Relaxed structures: Y3AgIn3Ge2

One point defect at a time was put into Y3AgIn3Ge2: In vacancy; Ag interstitial. The perfect cell has 27 atoms. Its lattice was held, and the atoms relaxed.

Y3AgIn3Ge2 (P31m), relaxed in r2SCAN:
{"group": "P31m", "cell": {"a": 7.426, "c": 4.311}, "sites": [["Ag", "1a", 0, 0, 0.9996], ["Ge", "2b", "1/3", "2/3", 0.5003], ["In", "3c", 0, 0.7507, 0.4997], ["Y", "3c", 0, 0.4095, 0.0003]]}

Y3AgIn3Ge2 (P31m), relaxed in PBEsol:
{"group": "P31m", "cell": {"a": 7.347, "c": 4.271}, "sites": [["Ag", "1a", 0, 0, 0.9995], ["Ge", "2b", "1/3", "2/3", 0.5004], ["In", "3c", 0, 0.7504, 0.4996], ["Y", "3c", 0, 0.4106, 0.0003]]}

Y3AgIn3Ge2 (P31m), relaxed in r2SCAN+rVV10:
{"group": "P31m", "cell": {"a": 7.391, "c": 4.293}, "sites": [["Ag", "1a", 0, 0, 0.0005], ["Ge", "2b", "1/3", "2/3", 0.4996], ["In", "3c", 0, 0.2492, 0.5004], ["Y", "3c", 0, 0.5902, 0.9997]]}

A neutral In vacancy in Y3AgIn3Ge2 (P31m), 27-atom cell, relaxed in r2SCAN:
26
Lattice="7.4259 0 4.3109 -3.7129 6.431 4.3109 -3.7129 -6.431 4.3109" pbc="T T T"
Y 3.147 0 4.213
Y -1.539 -2.632 4.311
Ag 0.006 0 4.307
Y -1.539 2.632 4.311
Ge 3.694 -2.141 6.449
In 0.915 -1.639 6.444
In 5.599 0 6.396
In 0.915 1.639 6.444
Ge 3.694 2.141 6.449
In -2.766 -4.798 6.478
Ge 0.069 -4.324 6.478
Ge -3.805 -2.1 6.481
In -1.848 0 6.519
Ge -3.805 2.1 6.481
Ge 0.069 4.324 6.478
In -2.766 4.798 6.478
Y 2.195 -3.765 8.643
Y -1.533 -2.624 8.606
Ag -7.375 0 8.634
Ag 0.043 0 8.607
Y 3.072 0 8.592
Y -1.533 2.624 8.606
Y 2.195 3.765 8.643
Y -4.297 0 8.744
In 0.809 -1.579 10.787
In 0.809 1.579 10.787

A neutral In vacancy in Y3AgIn3Ge2 (P31m), 27-atom cell, relaxed in PBEsol:
26
Lattice="7.3469 0 4.2712 -3.6734 6.3626 4.2712 -3.6734 -6.3626 4.2712" pbc="T T T"
Ag 0.029 0 0.018
Y 3.123 0 4.191
Y -1.528 -2.614 4.274
Ag 0.014 0 4.266
Y -1.528 2.614 4.274
In -2.723 -4.749 6.415
Ge 0.095 -4.303 6.415
Ge -3.759 -2.086 6.421
Ge 3.657 -2.119 6.393
In 0.904 -1.624 6.387
In -1.839 0 6.442
In 5.537 0 6.36
In 0.904 1.624 6.387
Ge -3.759 2.086 6.421
Ge 3.657 2.119 6.393
Ge 0.095 4.303 6.415
In -2.723 4.749 6.415
Y -1.518 -2.607 8.522
Ag 0.015 0 8.525
Y 3.028 0 8.517
Y -1.518 2.607 8.522
Y 2.167 -3.717 8.565
Y -4.254 0 8.643
Y 2.167 3.717 8.565
In 0.795 -1.558 10.687
In 0.795 1.558 10.687

A neutral In vacancy in Y3AgIn3Ge2 (P31m), 27-atom cell, relaxed in r2SCAN+rVV10:
26
Lattice="7.3908 0 4.2934 -3.6954 6.4006 4.2934 -3.6954 -6.4006 4.2934" pbc="T T T"
Y 3.136 0 4.2
Y -1.533 -2.621 4.294
Ag 0.011 0 4.289
Y -1.533 2.621 4.294
Ge 3.677 -2.131 6.423
In 0.911 -1.628 6.42
In 5.574 0 6.376
In 0.911 1.628 6.42
Ge 3.677 2.131 6.423
In -2.751 -4.778 6.45
Ge 0.073 -4.307 6.451
Ge -3.785 -2.092 6.455
In -1.84 0 6.488
Ge -3.785 2.092 6.455
Ge 0.073 4.307 6.451
In -2.751 4.778 6.45
Y 2.183 -3.747 8.608
Y -1.527 -2.613 8.571
Ag -7.346 0 8.598
Ag 0.033 0 8.574
Y 3.054 0 8.558
Y -1.527 2.613 8.571
Y 2.183 3.747 8.608
Y -4.276 0 8.704
In 0.806 -1.57 10.743
In 0.806 1.57 10.743

A neutral Ag interstitial in Y3AgIn3Ge2 (P31m), 27-atom cell, relaxed in r2SCAN:
{"group": "R3", "cell": {"a": 12.862, "c": 12.933}, "sites": [["Ag", "3a", 0, 0, 0.3193], ["Ag", "9b", 0.0036, 0.3284, 0.661], ["Ge", "3a", 0, 0, 0.1323], ["Ge", "3a", 0, 0, 0.5108], ["Ge", "3a", 0, 0, 0.8245], ["Ge", "9b", 0.0056, 0.6669, 0.4956], ["In", "9b", 0.0779, 0.2414, 0.168], ["In", "9b", 0.0785, 0.2464, 0.8277], ["In", "9b", 0.0812, 0.2477, 0.4898], ["Y", "9b", 0.1728, 0.7442, 0.0004], ["Y", "9b", 0.1953, 0.7264, 0.3271], ["Y", "9b", 0.1985, 0.1338, 0.9903]]}

A neutral Ag interstitial in Y3AgIn3Ge2 (P31m), 27-atom cell, relaxed in PBEsol:
{"group": "R3", "cell": {"a": 12.725, "c": 12.814}, "sites": [["Ag", "3a", 0, 0, 0.6512], ["Ag", "9b", 0.004, 0.3419, 0.6613], ["Ge", "3a", 0, 0, 0.1578], ["Ge", "3a", 0, 0, 0.4635], ["Ge", "3a", 0, 0, 0.8439], ["Ge", "9b", 0.0001, 0.6724, 0.1624], ["In", "9b", 0.0782, 0.241, 0.5024], ["In", "9b", 0.0782, 0.246, 0.1613], ["In", "9b", 0.0812, 0.2473, 0.8226], ["Y", "9b", 0.1723, 0.7439, 0.3341], ["Y", "9b", 0.1949, 0.7258, 0.6603], ["Y", "9b", 0.1982, 0.7304, 0.9901]]}

A neutral Ag interstitial in Y3AgIn3Ge2 (P31m), 27-atom cell, relaxed in r2SCAN+rVV10:
{"group": "R3", "cell": {"a": 12.801, "c": 12.88}, "sites": [["Ag", "3a", 0, 0, 0.6524], ["Ag", "9b", 0.0038, 0.3286, 0.9944], ["Ge", "3a", 0, 0, 0.1578], ["Ge", "3a", 0, 0, 0.4653], ["Ge", "3a", 0, 0, 0.8441], ["Ge", "9b", 0.0055, 0.6667, 0.829], ["In", "9b", 0.0778, 0.2414, 0.5016], ["In", "9b", 0.0784, 0.2464, 0.1611], ["In", "9b", 0.0811, 0.2477, 0.823], ["Y", "9b", 0.1729, 0.7441, 0.3338], ["Y", "9b", 0.1951, 0.7263, 0.6604], ["Y", "9b", 0.1985, 0.1341, 0.3236]]}
